Relaxed structures: Al2NP

Films of Al2NP with (10-10) faces were cut to different thicknesses. Each has the bulk's composition, and bare surfaces. Indices refer to the conventional cell of the ordered crystal (R-3m). The in-plane lattice was held at the bulk's, and all atoms relaxed.

The (10-10) surface of Al2NP (R-3m), 3.6 Å film, relaxed in PBEsol (VASP):
16
Lattice="16.5866 0 0 0 3.1412 0 0 0 15.7199" pbc="T T F"
P 6.134 1.571 6.124
P 10.19 0 6.293
Al 8.469 1.571 6.493
Al 1.578 1.571 7.094
N 14.801 1.571 7.204
N 2.93 0 7.257
Al 4.304 1.571 7.606
Al 12.862 1.571 7.742
Al 14.782 0 7.978
Al 6.754 0 8.114
N 12.843 0 8.516
N 8.128 1.571 8.463
Al 9.479 0 8.626
Al 2.589 0 9.227
P 0.867 1.571 9.427
P 4.923 0 9.596

The (10-10) surface of Al2NP (R-3m), 4.5 Å film, relaxed in PBEsol (VASP):
20
Lattice="16.5866 0 0 0 3.1412 0 0 0 16.6265" pbc="T T F"
P 9.863 0 5.771
Al 1.155 1.571 6.138
Al 8.202 1.571 6.391
N 2.444 0 6.565
P 5.866 1.571 6.801
Al 3.567 1.571 7.086
N 13.476 1.571 7.76
Al 14.374 0 7.901
Al 9.838 0 8.169
P 0 1.571 8.313
N 8.293 1.571 8.313
Al 6.749 0 8.458
Al 2.212 0 8.726
N 3.111 1.571 8.867
Al 13.02 1.571 9.541
P 10.72 1.571 9.826
N 14.143 0 10.061
Al 8.385 1.571 10.235
Al 15.432 1.571 10.489
P 6.724 0 10.855

The (10-10) surface of Al2NP (R-3m), 5.4 Å film, relaxed in PBEsol (VASP):
24
Lattice="16.5866 0 0 0 3.1412 0 0 0 17.5332" pbc="T T F"
N 13.55 1.571 6.162
Al 14.371 0 6.454
Al 3.892 1.571 6.552
P 6.383 1.571 6.703
P 0.195 1.571 7.025
Al 8.752 1.571 7.273
P 10.481 0 7.509
N 3.487 0 7.789
Al 12.602 1.571 7.762
Al 1.622 0 8.282
N 13.99 0 8.438
Al 6.775 0 8.635
Al 15.34 1.571 8.898
N 8.125 1.571 9.095
Al 3.907 1.571 9.251
N 2.042 1.571 9.744
Al 9.514 0 9.772
P 11.634 1.571 10.025
Al 13.364 0 10.26
P 5.334 0 10.508
P 15.733 0 10.83
Al 1.637 0 10.981
Al 7.744 1.571 11.079
N 8.566 0 11.372
